Relaxed structures: Hf2Sn2Se3S5

Shear strain was applied to Hf2Sn2Se3S5 between [010] and [100]. The strain is the decrease of the right angle between them, in hundredths of a radian. Indices refer to the conventional cell of the ordered crystal (Cm). On the hexagonal axes of the simpler crystal in which S and Se, and Hf and Sn, aren't told apart, [010] is of the type <11-20> and [100] is of the type <10-10>. Only the atoms relaxed in the strained cells.

Hf2Sn2Se3S5 (Cm), +1.5% shear strain between [010] and [100], relaxed in PBE+D3(BJ) (GPAW):
12
Lattice="-0.0019 -0.2548 -5.87 -3.7253 -6.5396 0.0022 -3.6276 6.4845 -0.0021" pbc="T T T"
Hf -3.677 -0.297 -5.863
Hf -3.729 -6.747 -5.798
S -3.71 -4.6 -4.41
S -5.508 -1.324 -4.417
S -1.843 -1.296 -4.419
Se -3.666 1.896 -4.245
Se -3.695 -2.222 -1.611
Se -3.641 4.346 -1.586
S -5.516 0.961 -1.427
S -1.842 0.993 -1.424
Sn -5.485 3.199 -0.017
Sn -1.818 3.232 -0.004

Hf2Sn2Se3S5 (Cm), +3% shear strain between [010] and [100], relaxed in PBE+D3(BJ) (GPAW):
12
Lattice="-0.0039 -0.2548 -5.87 -3.7742 -6.5672 0.0022 -3.5788 6.4569 -0.0021" pbc="T T T"
Hf -3.677 -0.325 -5.863
Sn -1.797 2.966 -5.867
Hf -3.782 -6.774 -5.798
S -3.743 -4.629 -4.409
S -5.508 -1.366 -4.416
S -1.842 -1.309 -4.419
Se -3.656 1.868 -4.245
Se -3.713 -2.248 -1.611
Se -3.605 4.319 -1.586
S -5.518 0.917 -1.428
S -1.844 0.98 -1.424
Sn -5.459 3.156 -0.023

Hf2Sn2Se3S5 (Cm), +4.5% shear strain between [010] and [100], relaxed in PBE+D3(BJ) (GPAW):
12
Lattice="-0.0058 -0.2548 -5.87 -3.823 -6.5948 0.0022 -3.5299 6.4294 -0.0021" pbc="T T T"
Hf -3.676 -0.353 -5.864
Sn -1.775 2.954 -5.86
Hf -3.834 -6.801 -5.798
S -3.776 -4.658 -4.408
S -5.507 -1.407 -4.415
S -1.841 -1.321 -4.419
Se -3.646 1.84 -4.244
Se -3.732 -2.275 -1.612
Se -3.569 4.291 -1.587
S -5.52 0.874 -1.429
S -1.847 0.968 -1.423
Sn -5.434 3.112 -0.03
